Crystal record: HfTa2Se6 (C2/m)

The starting structure is a calculated one, made by putting other elements into a structure from the Materials Project or the Crystallography Open Database and relaxing it with the learned potential PET-OMat.

Structure relaxed by r2SCAN+D3(BJ) in our DFT code. Also run on that structure: the hybrid HSE06+D3(BJ) (our DFT code) and the hybrid HISS (our DFT code). Relaxed separately: rVV10 (our DFT code).

Computing times, on virtual CPUs of a shared Intel Xeon server
Method | k-points | One run
r2SCAN+D3(BJ) (our DFT code) | 8×8×4 | 3 min on 4 CPUs
r2SCAN+D3(BJ) (VASP) | 8×8×4 | not given
rVV10 (our DFT code) | 8×8×4 | 4.5 min on 4 CPUs
r2SCAN (our DFT code) | 8×8×4 | 2 min on 2 CPUs
TM (VASP) | 8×8×4 | not given
HSE06+D3(BJ) (our DFT code) | 8×8×4 | 4 min on 12 CPUs
HISS (our DFT code) | 8×8×4 | 3.3 min on 12 CPUs
One run is the wall time to compute the 9-atom cell from scratch, at fixed geometry with those k-points, plus any analysis of its bands, orbitals and charges, which differs between methods.

HSE06+D3(BJ) tends to make a metal's bands too wide and its moments too large, so a GGA is often nearer to measurement. HISS tends to make a metal's bands too wide and its moments too large, so a GGA is often nearer to measurement. HISS is a doubly range-separated hybrid on PBE, with exact exchange only at middle range. The density of states is a broadened average over interpolated bands, and can be 20% or more from the value at the Fermi level itself.

data_HfTa2Se6
_symmetry_space_group_name_H-M 'C2/m'
_symmetry_Int_Tables_number 12
_cell_length_a 13.913
_cell_length_b 3.561
_cell_length_c 8.803
_cell_angle_alpha 90
_cell_angle_beta 108.85
_cell_angle_gamma 90
loop_
_atom_site_label
_atom_site_fract_x
_atom_site_fract_y
_atom_site_fract_z
Se1 0.0303 0 0.314
Se2 0.3104 0 0.3565
Se3 0.6449 0 0.0331
Hf1 0 0 0
Ta1 0.3278 0 0.6564

Formation energy (eV/atom): r2SCAN+D3(BJ) gives −1.100, rVV10 gives −0.886
Volume per atom (Å³): r2SCAN+D3(BJ) gives 22.93, rVV10 gives 23.65
Density of states at E_F (states/eV per atom): r2SCAN+D3(BJ) gives 0.48, HSE06+D3(BJ) gives 0.40, rVV10 gives 0.53, HISS gives 0.38

It has no band gap in r2SCAN+D3(BJ), and the states at the Fermi level are mainly Ta d and Se p. It has none in HSE06+D3(BJ) or HISS either.